Ba3Sc3Ge2SbO14 (P321)

Ba3Sc3Ge2SbO14 was built from Sr3Ga3Ge2SbO14 (P321) by replacing Sr by Ba, then replacing Ga by Sc.

Method
Structure relaxed by r2SCAN in our DFT code. Also run on that structure: the hybrid HSE06 (our DFT code) and the hybrid DD-r2SCANH+SOC (our DFT code). Relaxed separately: PBEsol (our DFT code).

Computing times, on virtual CPUs of a shared AMD EPYC server
Method | k-points | One run
r2SCAN (our DFT code) | 3×3×4 | 62 s on 1 CPU
PBEsol (our DFT code) | 3×3×4 | 42 s on 1 CPU
r2SCAN (our DFT code, second run) | 3×3×4 | 38 s on 1 CPU
r2SCAN-L (VASP) | 3×3×4 | not given
HSE06 (our DFT code) | 2×2×2 | 54 s on 1 CPU
DD-r2SCANH+SOC (our DFT code) | 2×2×2 | 2.6 min on 6 CPUs
One run is the wall time to compute the 23-atom cell from scratch, at fixed geometry with those k-points, plus any analysis of its bands, orbitals and charges, which differs between methods. One run of DD-r2SCANH+SOC (our DFT code) leaves out the run for its permittivity.

DD-r2SCANH is a dielectric-dependent global hybrid on r2SCAN, whose share of exact exchange is 1/ε∞. By the cell's electronic permittivity in r2SCAN, 1/ε∞ is 29.6%.

Properties
Property | Method and value
Band gap (eV) | r2SCAN gives 4.15, HSE06 gives 5.25, PBEsol gives 3.43, DD-r2SCANH+SOC gives 6.72
Formation energy (eV/atom) | r2SCAN gives −2.880, PBEsol gives −2.709
Volume per atom (Å³) | r2SCAN gives 15.62, PBEsol gives 15.37
Harmonic-mean electron mass (m_e) | r2SCAN gives 0.659, PBEsol gives 0.684
Harmonic-mean hole mass (m_e) | r2SCAN gives 4.30, PBEsol gives 4.13
Mean electronic permittivity | r2SCAN gives 3.38, PBEsol gives 3.67
Highest TO phonon at Γ (cm⁻¹) | r2SCAN gives 815, PBEsol gives 790

In r2SCAN the gap is indirect; the valence edge is mainly O p.

Stability
At 0 K, r2SCAN finds it unstable, with imaginary vibration at the zone centre (down to 76i cm⁻¹).

Structure
Trigonal, P321 (No. 150), with a = 8.760 Å, c = 5.406 Å
O 2d (2/3, 1/3, 0.210), 6g (0.2026, 0.0693, 0.228), 6g (0.2978, 0.4663, 0.340)
Sc 3f (0, 0.7648, 1/2)
Ge 2d (1/3, 2/3, 0.470)
Ba 3e (0, 0.4305, 0)
Sb 1a (0, 0, 0)

Ba has 8 O at 2.66 to 3.08 Å; Sc has 4 O at 1.98 to 2.01 Å; Ge has 4 O at 1.73 to 1.77 Å.